Relaxed structures: In8P5As3

In In8P5As3, one In atom in 16 (site 5 of 6) was replaced by Fe or Pb. All runs used one cell of 32 atoms, in which the atoms and the lattice relaxed.

In8P5As3 (Cm), relaxed in r2SCAN:
{"group": "Cm", "cell": {"a": 11.952, "b": 8.462, "c": 10.358, "beta": 125.23}, "sites": [["As", "2a", 0.1269, 0, 0.5033], ["As", "4b", 0.2495, 0.2504, 0.2484], ["In", "2a", 0.1174, 0, 0.2426], ["In", "2a", 0.1199, 0.5, 0.2513], ["In", "2a", 0.3764, 0.5, 0.7487], ["In", "2a", 0.3821, 0, 0.757], ["In", "4b", 0.0021, 0.2549, 0.5059], ["In", "4b", 0.25, 0.2499, 0.9943], ["P", "2a", 0.1268, 0.5, 0.5036], ["P", "2a", 0.3714, 0.5, 0.9931], ["P", "2a", 0.3747, 0, 0.9996], ["P", "4b", 0.0007, 0.2498, 0.7519]]}

In8P5As3 (Cm), relaxed in r2SCAN+rVV10:
{"group": "Cm", "cell": {"a": 11.905, "b": 8.429, "c": 10.318, "beta": 125.23}, "sites": [["As", "2a", 0.1269, 0, 0.5033], ["As", "4b", 0.2495, 0.2504, 0.2484], ["In", "2a", 0.1173, 0, 0.2425], ["In", "2a", 0.12, 0.5, 0.2514], ["In", "2a", 0.3764, 0.5, 0.7487], ["In", "2a", 0.3821, 0, 0.757], ["In", "4b", 0.002, 0.2549, 0.5059], ["In", "4b", 0.25, 0.2499, 0.9943], ["P", "2a", 0.1268, 0.5, 0.5036], ["P", "2a", 0.3713, 0.5, 0.993], ["P", "2a", 0.3747, 0, 0.9997], ["P", "4b", 0.0007, 0.2498, 0.7519]]}

Fe substituting for In (site 5 of 6) in In8P5As3 (Cm), 1 in 16, spin-polarized, relaxed in r2SCAN:
32
Lattice="0 -8.4213 0 -0.0008 4.2106 8.4162 -11.8871 0 0.0012" pbc="T T T"
In -8.918 -6.3 0.025
In -3.038 -6.294 0.028
P -10.404 -4.211 0.013
In -8.918 -2.121 0.025
In -3.038 -2.127 0.028
P -10.367 0 0.039
P -4.464 0 0.013
P -7.421 -6.316 2.089
P -1.512 -6.319 2.087
In -5.963 -4.211 2.077
In -0.047 -4.211 2.07
P -7.421 -2.106 2.089
P -1.512 -2.102 2.087
In -5.974 0 2.08
In -0.025 0 2.091
In -2.999 -6.301 4.172
As -10.369 -4.211 4.2
P -4.469 -4.211 4.165
In -2.999 -2.12 4.172
In -8.872 -2.048 4.184
P -10.403 0 4.172
In -8.872 2.048 4.184
As -4.571 0 4.328
In -5.901 -4.211 6.3
As -1.493 -2.102 6.322
As -7.326 -1.976 6.328
In -11.819 0 6.301
As -7.326 1.976 6.328
As -1.493 2.102 6.322
In -11.838 -4.211 6.373
Fe -5.88 0 6.396
P -4.552 0 8.341

Fe substituting for In (site 5 of 6) in In8P5As3 (Cm), 1 in 16, spin-polarized, relaxed in PBEsol:
32
Lattice="0 -8.3359 0 -0.002 4.168 8.3716 -11.8567 0 0.0028" pbc="T T T"
In -8.889 -6.232 0.023
In -3.038 -6.217 0.028
P -10.383 -4.168 0.019
In -8.889 -2.104 0.023
In -3.038 -2.119 0.028
P -10.334 0 0.037
P -4.455 0 0.01
P -7.4 -6.252 2.079
P -1.514 -6.256 2.074
In -5.938 -4.168 2.061
In -0.048 -4.168 2.066
P -7.4 -2.084 2.079
P -1.514 -2.08 2.074
In -5.947 0 2.073
In -0.024 0 2.071
In -2.996 -6.248 4.145
P -4.463 -4.168 4.145
In -2.996 -2.088 4.145
P -10.381 0 4.146
As -10.337 -4.168 4.185
In -8.839 -2.021 4.167
In -8.839 2.021 4.167
As -4.598 0 4.345
In -11.807 -4.168 6.345
In -5.895 -4.168 6.268
As -1.497 -2.078 6.288
As -7.288 -1.891 6.298
In -11.783 0 6.268
As -7.288 1.891 6.298
As -1.497 2.078 6.288
Fe -5.845 0 6.37
P -4.576 0 8.264

Fe substituting for In (site 5 of 6) in In8P5As3 (Cm), 1 in 16, spin-polarized, relaxed in r2SCAN+rVV10:
32
Lattice="0 -8.3903 0 -0.001 4.1952 8.3841 -11.8409 0 0.0014" pbc="T T T"
In -8.884 -6.277 0.024
In -3.026 -6.27 0.027
P -10.364 -4.195 0.014
In -8.884 -2.113 0.024
In -3.026 -2.12 0.027
P -10.325 0 0.039
P -4.446 0 0.012
P -7.391 -6.293 2.081
P -1.506 -6.296 2.079
In -5.94 -4.195 2.071
In -0.047 -4.195 2.064
P -7.391 -2.098 2.081
P -1.506 -2.094 2.079
In -5.95 0 2.072
In -0.025 0 2.082
P -4.452 -4.195 4.149
In -2.987 -6.279 4.156
As -10.328 -4.195 4.184
In -2.987 -2.111 4.156
In -8.837 -2.04 4.168
P -10.363 0 4.155
In -8.837 2.04 4.168
As -4.555 0 4.312
In -11.792 -4.195 6.349
In -5.879 -4.195 6.276
As -1.487 -2.094 6.298
As -7.298 -1.967 6.304
In -11.773 0 6.277
As -7.298 1.967 6.304
As -1.487 2.094 6.298
Fe -5.858 0 6.372
P -4.535 0 8.309

Pb substituting for In (site 5 of 6) in In8P5As3 (Cm), 1 in 16, relaxed in r2SCAN:
32
Lattice="0 -8.499 0 0.0014 4.2495 8.5062 -12.0151 0 -0.0019" pbc="T T T"
P -4.492 0 0
In -9.072 -6.392 0.07
In -3.013 -6.388 0.062
In -9.072 -2.107 0.07
In -3.013 -2.111 0.062
P -10.545 0 0.078
P -4.435 -4.25 0.156
In -0.043 -4.25 2.042
In -6.057 0 2.039
P -7.507 -6.372 2.108
P -1.479 -6.377 2.111
P -7.507 -2.127 2.108
P -1.479 -2.122 2.111
In -6.033 -4.25 2.16
In -0.023 0 2.164
As -4.442 0 4.128
In -9.026 -6.397 4.177
In -2.964 -6.316 4.193
As -10.553 -4.25 4.204
P -4.492 -4.25 4.225
In -2.964 -2.183 4.193
In -9.026 -2.103 4.177
P -10.501 0 4.231
In -11.973 -4.25 6.443
In -5.888 -4.25 6.367
As -7.591 -2.255 6.389
As -1.501 -2.118 6.395
In -11.94 0 6.367
Pb -6 0 6.437
As -1.501 2.118 6.395
As -7.591 2.255 6.389
P -10.5 0 8.498

Pb substituting for In (site 5 of 6) in In8P5As3 (Cm), 1 in 16, relaxed in PBEsol:
32
Lattice="0 -8.4612 0 -0.0004 4.2306 8.4678 -11.9578 0 0.0006" pbc="T T T"
P -4.469 0 0.005
In -9.03 -6.363 0.075
In -3.002 -6.358 0.063
P -4.42 -4.231 0.149
In -9.03 -2.099 0.075
In -3.002 -2.103 0.063
P -10.494 0 0.083
In -0.045 -4.231 2.031
In -6.031 0 2.031
P -7.471 -6.344 2.101
P -1.473 -6.348 2.1
In -6.007 -4.231 2.148
P -7.471 -2.118 2.101
P -1.473 -2.113 2.1
In -0.026 0 2.154
As -4.424 0 4.116
In -8.983 -6.371 4.159
In -2.95 -6.286 4.173
As -10.502 -4.231 4.189
P -4.471 -4.231 4.2
In -2.95 -2.175 4.173
In -8.983 -2.09 4.159
P -10.453 0 4.213
In -5.85 -4.231 6.338
In -11.881 0 6.34
In -11.914 -4.231 6.421
As -7.555 -2.248 6.364
As -1.495 -2.108 6.367
Pb -5.977 0 6.409
As -1.495 2.108 6.367
As -7.555 2.248 6.364
P -10.451 0 8.463

Pb substituting for In (site 5 of 6) in In8P5As3 (Cm), 1 in 16, relaxed in r2SCAN+rVV10:
32
Lattice="0 -8.4655 0 0.0014 4.2328 8.4722 -11.9666 0 -0.002" pbc="T T T"
P -4.474 0 0.002
In -9.035 -6.367 0.07
In -3.001 -6.363 0.061
In -9.035 -2.099 0.07
In -3.001 -2.103 0.061
P -10.504 0 0.079
P -4.417 -4.233 0.154
In -0.044 -4.233 2.031
In -6.033 0 2.033
P -1.473 -6.352 2.103
P -7.476 -6.346 2.1
In -6.009 -4.233 2.15
P -7.476 -2.119 2.1
P -1.473 -2.114 2.103
In -0.024 0 2.158
As -4.425 0 4.114
In -8.989 -6.371 4.16
In -2.952 -6.292 4.177
As -10.512 -4.233 4.186
P -4.473 -4.233 4.206
In -2.952 -2.174 4.177
In -8.989 -2.095 4.16
P -10.457 0 4.215
In -5.859 -4.233 6.341
In -11.891 0 6.341
In -11.923 -4.233 6.417
As -7.561 -2.25 6.364
As -1.495 -2.109 6.37
Pb -5.98 0 6.412
As -1.495 2.109 6.37
As -7.561 2.25 6.364
P -10.456 0 8.463
